Relaxed structures: LiNi2IO6

One point defect at a time was put into LiNi2IO6: I-on-Li antisite; O vacancy (4-fold site); I vacancy. The perfect cell has 40 atoms. Its lattice was held, and the atoms relaxed.

LiNi2IO6 (R3), spin-polarized, relaxed in PBEsol:
{"group": "R3", "cell": {"a": 5.077, "c": 13.83}, "sites": [["I", "3a", 0, 0, 0.5272], ["Li", "3a", 0, 0, 0.003], ["Ni", "3a", 0, 0, 0.2118], ["Ni", "3a", 0, 0, 0.7237], ["O", "9b", 0.0023, 0.3194, 0.126], ["O", "9b", 0.0523, 0.6904, 0.2847]]}

A neutral I-on-Li antisite in LiNi2IO6 (R3), 40-atom cell, spin-polarized, relaxed in PBEsol (doubtful: the result may have an error that comes from the set-up or the analysis):
{"group": "R3", "cell": {"a": 10.154, "c": 13.83}, "sites": [["I", "3a", 0, 0, 0.4743], ["I", "3a", 0, 0, 0.9785], ["I", "9b", 0.0019, 0.4896, 0.4852], ["Li", "9b", 0.0092, 0.5146, 0.9942], ["Ni", "3a", 0, 0, 0.2783], ["Ni", "3a", 0, 0, 0.7626], ["Ni", "9b", 0.0172, 0.489, 0.2843], ["Ni", "9b", 0.1539, 0.8161, 0.1212], ["O", "9b", 0.0027, 0.8421, 0.1997], ["O", "9b", 0.0085, 0.8237, 0.536], ["O", "9b", 0.0105, 0.1743, 0.709], ["O", "9b", 0.0395, 0.337, 0.2123], ["O", "9b", 0.0453, 0.6995, 0.7118], ["O", "9b", 0.126, 0.4576, 0.718], ["O", "9b", 0.1543, 0.0215, 0.3809], ["O", "9b", 0.1651, 0.0954, 0.8858]]}

A neutral O vacancy (4-fold site) in LiNi2IO6 (R3), 40-atom cell, spin-polarized, relaxed in PBEsol:
39
Lattice="5.077 -2.9312 4.6099 0 5.8624 4.6099 -5.077 -2.9312 4.6099" pbc="T T T"
O -0.692 -1.563 2.884
O 1.704 0.046 2.89
O -0.936 1.523 2.937
Ni -0.037 0.031 3.762
O -1.47 -0.148 5.217
O 0.683 1.32 5.222
O -1.888 -3.057 5.265
O -4.265 -1.214 5.279
O 3.537 -0.12 5.345
O -1.683 3.224 5.311
O 1.062 4.271 5.27
O 3.156 -2.967 5.356
Ni -2.549 -1.458 6.269
Ni 0.027 2.9 6.263
Ni 2.541 -1.425 6.412
I 0.097 -0.112 6.471
O -3.338 -0.068 7.445
O -0.751 1.432 7.401
O -0.803 -4.447 7.484
O 1.638 -2.734 7.468
O -1.02 -1.455 7.529
O 4.276 1.567 7.5
O -3.476 2.864 7.473
O 1.638 2.918 7.482
O 1.8 -0.001 7.565
Ni -0.041 -2.888 8.427
Ni -2.534 1.432 8.409
Ni 2.567 1.502 8.48
Li -0.104 2.616 8.936
Li -2.512 -1.446 9.128
Li 2.536 -1.427 9.224
O 0.612 -1.567 9.888
O -1.68 0.243 9.891
O 1.07 1.37 9.918
Ni 0.007 0.015 10.921
I -2.536 1.466 11.146
I -0.005 -2.902 11.157
I 2.541 1.486 11.213
Li -0.007 0.008 13.791

A neutral I vacancy in LiNi2IO6 (R3), 40-atom cell, spin-polarized, relaxed in PBEsol:
{"group": "R3", "cell": {"a": 10.154, "c": 13.83}, "sites": [["I", "9b", 0.1675, 0.3366, 0.8022], ["Li", "3a", 0, 0, 0.0023], ["Li", "9b", 0.0016, 0.4997, 0.9889], ["Ni", "3a", 0, 0, 0.385], ["Ni", "3a", 0, 0, 0.7824], ["Ni", "9b", 0.0089, 0.5134, 0.2646], ["Ni", "9b", 0.1653, 0.8235, 0.1255], ["O", "9b", 0.004, 0.8439, 0.8679], ["O", "9b", 0.0041, 0.8201, 0.2031], ["O", "9b", 0.0055, 0.3338, 0.2057], ["O", "9b", 0.0284, 0.6785, 0.7123], ["O", "9b", 0.029, 0.1828, 0.7109], ["O", "9b", 0.1509, 0.4776, 0.7188], ["O", "9b", 0.1571, 0.6814, 0.209], ["O", "9b", 0.1794, 0.0305, 0.38]]}
